Relaxed structures: TiSi4C5

In TiSi4C5, one C atom in 20 (site 2 of 5) was replaced by B, N or P. All runs used one cell of 40 atoms, in which the atoms and the lattice relaxed.

B substituting for C (site 2 of 5) in TiSi4C5 (R3m), 1 in 20, relaxed in PBE (Quantum ESPRESSO):
{"group": "R3m", "cell": {"a": 6.296, "c": 39.006}, "sites": [["B", "3a", 0, 0, 0.4005], ["C", "3a", 0, 0, 0.0039], ["C", "3a", 0, 0, 0.1334], ["C", "3a", 0, 0, 0.5955], ["C", "3a", 0, 0, 0.8657], ["C", "9b", 0.0006, 0.5003, 0.8652], ["C", "9b", 0.0012, 0.5006, 0.596], ["C", "9b", 0.1667, 0.3334, 0.7352], ["C", "9b", 0.1679, 0.3358, 0.4675], ["C", "9b", 0.1694, 0.3388, 0.3359], ["Si", "3a", 0, 0, 0.0843], ["Si", "3a", 0, 0, 0.3497], ["Si", "3a", 0, 0, 0.5477], ["Si", "3a", 0, 0, 0.8171], ["Si", "9b", 0, 0.5, 0.5481], ["Si", "9b", 0.0007, 0.5004, 0.8162], ["Si", "9b", 0.0009, 0.5004, 0.3521], ["Si", "9b", 0.1703, 0.3406, 0.4187], ["Ti", "3a", 0, 0, 0.9498], ["Ti", "9b", 0.1671, 0.3342, 0.2826]]}

N substituting for C (site 2 of 5) in TiSi4C5 (R3m), 1 in 20, relaxed in PBE (Quantum ESPRESSO):
{"group": "R3m", "cell": {"a": 6.258, "c": 38.914}, "sites": [["C", "3a", 0, 0, 0.0961], ["C", "3a", 0, 0, 0.3643], ["C", "3a", 0, 0, 0.5042], ["C", "3a", 0, 0, 0.6335], ["C", "9b", 0.0004, 0.5002, 0.5051], ["C", "9b", 0.0005, 0.5002, 0.0954], ["C", "9b", 0.0023, 0.5012, 0.6329], ["C", "9b", 0.167, 0.334, 0.6981], ["C", "9b", 0.1675, 0.335, 0.2354], ["N", "3a", 0, 0, 0.9027], ["Si", "3a", 0, 0, 0.0482], ["Si", "3a", 0, 0, 0.3155], ["Si", "3a", 0, 0, 0.5848], ["Si", "3a", 0, 0, 0.8503], ["Si", "9b", 0.0002, 0.5001, 0.0477], ["Si", "9b", 0.0003, 0.5001, 0.3161], ["Si", "9b", 0.1671, 0.3342, 0.1855], ["Si", "9b", 0.1684, 0.3368, 0.9178], ["Ti", "3a", 0, 0, 0.4493], ["Ti", "9b", 0.0022, 0.5011, 0.4496]]}

P substituting for C (site 2 of 5) in TiSi4C5 (R3m), 1 in 20, relaxed in PBE (Quantum ESPRESSO):
{"group": "R3m", "cell": {"a": 6.333, "c": 39.297}, "sites": [["C", "3a", 0, 0, 0.134], ["C", "3a", 0, 0, 0.4052], ["C", "3a", 0, 0, 0.8665], ["C", "3a", 0, 0, 0.9949], ["C", "9b", 0.0036, 0.5018, 0.8651], ["C", "9b", 0.0069, 0.5035, 0.9975], ["C", "9b", 0.1671, 0.3342, 0.4682], ["C", "9b", 0.1671, 0.3342, 0.931], ["C", "9b", 0.1682, 0.3364, 0.7377], ["P", "3a", 0, 0, 0.6001], ["Si", "3a", 0, 0, 0.1817], ["Si", "3a", 0, 0, 0.4523], ["Si", "3a", 0, 0, 0.6573], ["Si", "3a", 0, 0, 0.9153], ["Si", "9b", 0.0317, 0.5159, 0.9131], ["Si", "9b", 0.1667, 0.3334, 0.785], ["Si", "9b", 0.1674, 0.3348, 0.9816], ["Si", "9b", 0.1676, 0.3353, 0.5166], ["Ti", "3a", 0, 0, 0.0502], ["Ti", "9b", 0.0009, 0.5004, 0.0519]]}
